In2Sc3Ga2As7 (I4mm)

In2Sc3Ga2As7 was derived from Y2Sc3Ga2N7 (I4mm; itself made from ScN by substitution) by replacing Y by In, then replacing N by As.

Method
r2SCAN: meta-GGA DFT (VASP), gave the structure
PBEsol: plane-wave DFT (VASP), relaxed for itself
MACE-MPA-0: machine-learned potential, relaxed for itself

Computing times, on virtual CPUs of a shared Intel Xeon server
Method | k-points | One run
r2SCAN (VASP) | 9×9×9 | 4.2 min on 16 CPUs
PBEsol (VASP) | 9×9×9 | 3.3 min on 16 CPUs
rMS-RPBEl (VASP) | 9×9×9 | 11 min on 8 CPUs
HSE06 (VASP) | 5×5×5 | 2.9 h on 16 CPUs
MACE-MPA-0 | n/a | under 1 s on 1 CPU
One run is the wall time to compute the 14-atom cell from scratch, at fixed geometry with those k-points, plus any analysis of its bands, orbitals and charges, which differs between methods.

A machine-learned potential finds that this structure, once disturbed, distorts and gains at least 15 meV per atom. The density of states is a broadened average over interpolated bands, and can be 20% or more from the value at the Fermi level itself.

Structure
Tetragonal, I4mm (No. 107), with a = 3.874 Å, c = 39.411 Å
As 2a (0, 0, 0.0734), 2a (0, 0, 0.6434), 2a (0, 0, 0.2154), 2a (0, 0, 0.7892), 2a (0, 0, 0.3566), 2a (0, 0, 0.9235), 2a (0, 0, 0.4996)
Sc 2a (0, 0, 0.5738), 2a (0, 0, 0.1441), 2a (0, 0, 0.2854)
Ga 2a (0, 0, 0.7117), 2a (0, 0, 0.8563)
In 2a (0, 0, 0.9997), 2a (0, 0, 0.4277)

Properties
Property | Method and value
Formation energy (eV/atom) | r2SCAN gives −0.666, PBEsol gives −0.549, MACE-MPA-0 gives −0.539
Volume per atom (Å³) | r2SCAN gives 21.12, PBEsol gives 20.61, MACE-MPA-0 gives 21.36
Density of states within 0.4 eV of E_F (states/eV per atom) | r2SCAN gives 0.34, PBEsol gives 0.37

It has no band gap in r2SCAN, and the states at the Fermi level are mainly As p.

Stability
At 0 K, MACE-MPA-0 finds it unstable, with imaginary vibration at the zone centre (down to 29i cm⁻¹).